Computed properties of TiVB2 (P21/c)

TiVB2 was derived from TiB (Pnma) by making a 2 + 2 superlattice of Ti and V (010) planes.

Structure relaxed by r2SCAN in the program VASP. Relaxed separately: the machine-learned potential MACE-MPA-0.

Computing times, on virtual CPUs of a shared Intel Xeon server
Method | k-points | One run
r2SCAN (VASP) | 7×5×5 | not given
r2SCAN (GPAW) | 7×5×5 | 6.7 min on 8 CPUs
LAK (VASP) | 7×5×5 | not given
MS1 (VASP) | 7×5×5 | not given
MACE-MPA-0 | n/a | under 1 s on 1 CPU
One run is the wall time to compute the 16-atom cell from scratch, at fixed geometry with those k-points, plus any analysis of its bands, orbitals and charges, which differs between methods.

The density of states is a broadened average over interpolated bands, and can be 20% or more from the value at the Fermi level itself.

{"space_group": "P21/c (No. 14)", "abc_angstrom": [5.976, 4.447, 5.892], "angles": [90, 90, 90], "sites": [["B", "4e", 0.1213, 0.6024, 0.0311], ["B", "4e", 0.3705, 0.1024, 0.4695], ["V", "4e", 0.123, 0.1222, 0.1758], ["Ti", "4e", 0.6282, 0.1205, 0.1738]]}

Formation energy (eV/atom): r2SCAN gives −0.877, MACE-MPA-0 gives −0.832
Volume per atom (Å³): r2SCAN gives 9.79, MACE-MPA-0 gives 9.74
Bulk modulus (GPa): MACE-MPA-0 gives 247
Density of states within 0.4 eV of E_F (states/eV per atom): r2SCAN gives 0.40

It has no band gap in r2SCAN, and the states at the Fermi level are mainly V d and Ti d.

At 0 K, MACE-MPA-0 finds no imaginary vibration in a supercell of 32 atoms.